Ti2Pt2CoCu3 (Pm)

This crystal was modelled from TiPtCu2 (P21/m) by replacing 25% of the Cu by Co in an ordered pattern.

How was it computed?
The geometry is from r2SCAN (500 eV cutoff) under symmetry constraints. Values from the hybrid HSE06 and the machine-learned potential PET-OMat-S follow a separate relaxation.

Computing times, on virtual CPUs of a shared AMD EPYC server
Method | k-points | One run
r2SCAN | 9×9×8 | 3.7 min on 1 CPU
HSE12s | 7×7×7 | 2.3 min on 6 CPUs
HSE06 | 7×7×7 | 74 s on 6 CPUs
PET-OMat-S | n/a | under 1 s on 1 CPU
One run is the wall time to compute the 8-atom cell from scratch, at fixed geometry with those k-points, plus any analysis of its bands, orbitals and charges, which differs between methods.

The properties listed below are for a state with no moment on Co. HSE06 tends to make a metal's bands too wide and its moments too large, so a GGA is often nearer to measurement. The density of states is a broadened average over interpolated bands, and can be 20% or more from the value at the Fermi level itself. A review of the runs doubts the density of states from r2SCAN and r2SCAN (second run), as the average over energy may be far from the value at the Fermi level itself, and can even change the other way.

Where are the atoms?
{"space_group": "Pm (No. 6)", "abc_angstrom": [4.717, 4.357, 5.162], "angles": [90, 90.61, 90], "sites": [["Ti", "1a", 0.155, 0, 0.7475], ["Ti", "1b", 0.8607, 0.5, 0.2418], ["Co", "1a", 0.1623, 0, 0.2794], ["Cu", "1b", 0.8224, 0.5, 0.7321], ["Cu", "1a", 0.6547, 0, 0.4897], ["Cu", "1b", 0.3426, 0.5, 0.5069], ["Pt", "1a", 0.6758, 0, 0.9913], ["Pt", "1b", 0.3266, 0.5, 0.0113]]}

What does the calculation predict?
Formation energy (eV/atom): r2SCAN gives −0.435, HSE06 gives −0.392, PET-OMat-S gives −0.442
Volume per atom (Å³): r2SCAN gives 13.26, HSE06 gives 13.35, PET-OMat-S gives 13.56
Bulk modulus (GPa): PET-OMat-S gives 174
Density of states within 0.4 eV of E_F (states/eV per atom): r2SCAN gives 0.58, HSE06 gives 0.29

It has no band gap in r2SCAN, and the states at the Fermi level are mainly Ti d and Co d. It has none in HSE12s or HSE06 either.

What is known of its stability?
At 0 K, PET-OMat-S finds no imaginary vibration in a supercell of 64 atoms. Its r2SCAN energy of mixing from TiPtCu2 and TiPtCo2 in the P21/m structure is +36 meV/atom.